Computed properties of BaW2O4 (I41/amd)

BaW2O4 was derived from CaMo2O4 (Fd-3m) by replacing Ca by Ba, then replacing Mo by W.

Structure relaxed by r2SCAN in the program VASP. Relaxed separately: PBEsol (Quantum ESPRESSO).

Computing times, on virtual CPUs of a shared AMD EPYC server
Method | k-points | One run
r2SCAN (VASP) | 7×7×7 | not given
r2SCAN (GPAW) | 7×7×7 | 12 min on 8 CPUs
PBEsol (Quantum ESPRESSO) | 7×7×7 | not given
SCAN+rVV10 (VASP) | 7×7×7 | not given
HSE06 (VASP) | 4×4×4 | not given
One run is the wall time to compute the 14-atom cell from scratch, at fixed geometry with those k-points, plus any analysis of its bands, orbitals and charges, which differs between methods.

An atom moved by 1.1 Å as the cell relaxed, so its bonds may not be those that it was built with. The cell's proportions changed by 99% as it relaxed. The density of states is a broadened average over interpolated bands, and can be 20% or more from the value at the Fermi level itself.

Property | r2SCAN | PBEsol
Formation energy (eV/atom) | −1.623 | −1.563
Volume per atom (Å³) | 12.86 | 12.56
Density of states within 0.4 eV of E_F (states/eV per atom) | 0.72 | 0.69

It has no band gap in r2SCAN, and the states at the Fermi level are mainly W d. The machine-learned potential PET-OMat-S has no result, as it relaxes the parent to another structure.

The crystal is tetragonal (I41/amd). Its primitive cell in POSCAR format:
BaW2O4
1.0
0 3.922 3.922
5.852 0 3.922
5.852 3.922 0
O Ba W
8 2 4
Direct
0.8011 0.9409 0.9409
0.4489 0.3091 0.3091
0.9328 0.3091 0.3091
0.3172 0.9409 0.9409
0.9409 0.8011 0.3172
0.3091 0.4489 0.9328
0.3091 0.9328 0.4489
0.9409 0.3172 0.8011
0.75 0.75 0.75
0.5 0.5 0.5
0.125 0.125 0.125
0.625 0.125 0.125
0.125 0.125 0.625
0.125 0.625 0.125